Relaxed structures: NbW2Mo2

A uniaxial stress strained NbW2Mo2 along [100]. Positive strain is tensile. Indices refer to the conventional cell of the ordered crystal (Fmmm). The atoms and the rest of the lattice relaxed, so that the only stress is the imposed one.

NbW2Mo2 (Fmmm), relaxed in PBE (VASP):
{"group": "Fmmm", "cell": {"a": 3.192, "b": 4.518, "c": 22.659}, "sites": [["Mo", "8i", 0, 0, 0.299], ["Nb", "4b", 0, 0, 0.5], ["W", "8i", 0, 0, 0.103]]}

NbW2Mo2 (Fmmm), -1% uniaxial strain along [100], relaxed in PBE (VASP):
{"group": "Fmmm", "cell": {"a": 3.16, "b": 4.53, "c": 22.726}, "sites": [["Mo", "8i", 0, 0, 0.299], ["Nb", "4b", 0, 0, 0.5], ["W", "8i", 0, 0, 0.103]]}

NbW2Mo2 (Fmmm), +1% uniaxial strain along [100], relaxed in PBE (VASP):
{"group": "Fmmm", "cell": {"a": 3.224, "b": 4.506, "c": 22.596}, "sites": [["Mo", "8i", 0, 0, 0.299], ["Nb", "4b", 0, 0, 0.5], ["W", "8i", 0, 0, 0.103]]}

NbW2Mo2 (Fmmm), +2% uniaxial strain along [100], relaxed in PBE (VASP):
{"group": "Fmmm", "cell": {"a": 3.255, "b": 4.495, "c": 22.535}, "sites": [["Mo", "8i", 0, 0, 0.2991], ["Nb", "4b", 0, 0, 0.5], ["W", "8i", 0, 0, 0.1029]]}

NbW2Mo2 (Fmmm), +2% uniaxial strain along [100], other dimensions held, relaxed in PBE (VASP):
{"group": "Fmmm", "cell": {"a": 3.255, "b": 4.518, "c": 22.659}, "sites": [["Mo", "8i", 0, 0, 0.2991], ["Nb", "4b", 0, 0, 0.5], ["W", "8i", 0, 0, 0.103]]}
